Relaxed structures: Pt5In

The outermost plane of Pt on both faces of a (010) film of Pt5In was replaced by Rh, Pd or Au. The film has 12 atoms in its cell. They relaxed, at the in-plane lattice that an earlier step gave it.

A (010) film of Pt5In, about 8 Å thick ({110} on the underlying cubic axes), relaxed in PBEsol (our DFT code):
12
Lattice="4.8312 0 0 -1.6094 4.5838 0 0 0 20.1248" pbc="T T F"
Pt 1.611 2.292 6.645
Pt 0 0 6.672
In 2.416 0 7.871
Pt -0.805 2.292 7.905
Pt 0 0 9.412
Pt 1.611 2.292 9.383
Pt 2.416 0 10.742
Pt -0.805 2.292 10.712
Pt 0 0 12.219
In 1.611 2.292 12.254
Pt 2.416 0 13.48
Pt -0.805 2.292 13.452

A (010) film of Pt5In, about 8 Å thick ({110} on the underlying cubic axes), relaxed in r2SCAN (VASP):
12
Lattice="4.8312 0 0 -1.6094 4.5838 0 0 0 20.1248" pbc="T T F"
Pt 0 0 6.605
Pt 1.611 2.292 6.578
In 2.416 0 7.848
Pt -0.805 2.292 7.867
Pt 0 0 9.394
Pt 1.611 2.292 9.358
Pt -0.805 2.292 10.731
Pt 2.416 0 10.767
Pt 0 0 12.258
In 1.611 2.292 12.276
Pt 2.416 0 13.547
Pt -0.805 2.292 13.52

A (010) film of Pt5In, about 8 Å thick ({110} on the underlying cubic axes), with Rh for the outermost Pt, spin-polarized, relaxed in PBEsol (our DFT code):
12
Lattice="4.8312 0 0 -1.6094 4.5838 0 0 0 19.8357" pbc="T T F"
Rh 0 0 6.635
Rh 1.611 2.292 6.565
In 2.416 0 7.721
Pt -0.805 2.292 7.733
Pt 1.611 2.292 9.21
Pt 0 0 9.262
Pt 2.416 0 10.626
Pt -0.805 2.292 10.573
Pt 0 0 12.103
In 1.611 2.292 12.115
Rh -0.805 2.292 13.2
Rh 2.416 0 13.271

A (010) film of Pt5In, about 8 Å thick ({110} on the underlying cubic axes), with Rh for the outermost Pt, spin-polarized, relaxed in r2SCAN (VASP) (doubtful):
12
Lattice="4.8312 0 0 -1.6094 4.5838 0 0 0 19.8357" pbc="T T F"
Rh 0 0 6.528
Rh 1.611 2.292 6.485
In 2.416 0 7.695
Pt -0.805 2.292 7.694
Pt 0 0 9.225
Pt 1.611 2.292 9.17
Pt -0.805 2.292 10.611
Pt 2.416 0 10.666
Pt 0 0 12.142
In 1.611 2.292 12.14
Rh -0.805 2.292 13.308
Rh 2.416 0 13.351

A (010) film of Pt5In, about 8 Å thick ({110} on the underlying cubic axes), with Pd for the outermost Pt, relaxed in PBEsol (our DFT code):
12
Lattice="4.8312 0 0 -1.6094 4.5838 0 0 0 19.8357" pbc="T T F"
Pd 0 0 6.519
Pd 1.611 2.292 6.481
In 2.416 0 7.702
Pt -0.805 2.292 7.829
Pt 1.611 2.292 9.221
Pt 0 0 9.252
Pt 2.416 0 10.615
Pt -0.805 2.292 10.583
Pt 0 0 12.006
In 1.611 2.292 12.134
Pd -0.805 2.292 13.317
Pd 2.416 0 13.355

A (010) film of Pt5In, about 8 Å thick ({110} on the underlying cubic axes), with Pd for the outermost Pt, relaxed in r2SCAN (VASP):
12
Lattice="4.8312 0 0 -1.6094 4.5838 0 0 0 19.8357" pbc="T T F"
Pd 0 0 6.44
Pd 1.611 2.292 6.403
In 2.416 0 7.675
Pt -0.805 2.292 7.8
Pt 0 0 9.23
Pt 1.611 2.292 9.192
Pt 2.416 0 10.644
Pt -0.805 2.292 10.606
Pt 0 0 12.036
In 1.611 2.292 12.161
Pd 2.416 0 13.433
Pd -0.805 2.292 13.395

A (010) film of Pt5In, about 8 Å thick ({110} on the underlying cubic axes), with Au for the outermost Pt, relaxed in PBEsol (our DFT code):
12
Lattice="4.8312 0 0 -1.6094 4.5838 0 0 0 19.8357" pbc="T T F"
Au 0 0 6.33
Au 1.611 2.292 6.317
Pt -0.805 2.292 7.74
In 2.416 0 7.766
Pt 1.611 2.292 9.208
Pt 0 0 9.251
Pt 2.416 0 10.627
Pt -0.805 2.292 10.585
Pt 0 0 12.096
In 1.611 2.292 12.069
Au 2.416 0 13.519
Au -0.805 2.292 13.506

A (010) film of Pt5In, about 8 Å thick ({110} on the underlying cubic axes), with Au for the outermost Pt, relaxed in r2SCAN (VASP):
12
Lattice="4.8312 0 0 -1.6094 4.5838 0 0 0 19.8357" pbc="T T F"
Au 0 0 6.233
Au 1.611 2.292 6.225
In 2.416 0 7.746
Pt -0.805 2.292 7.677
Pt 0 0 9.24
Pt 1.611 2.292 9.183
Pt -0.805 2.292 10.596
Pt 2.416 0 10.652
In 1.611 2.292 12.09
Pt 0 0 12.159
Au 2.416 0 13.611
Au -0.805 2.292 13.603
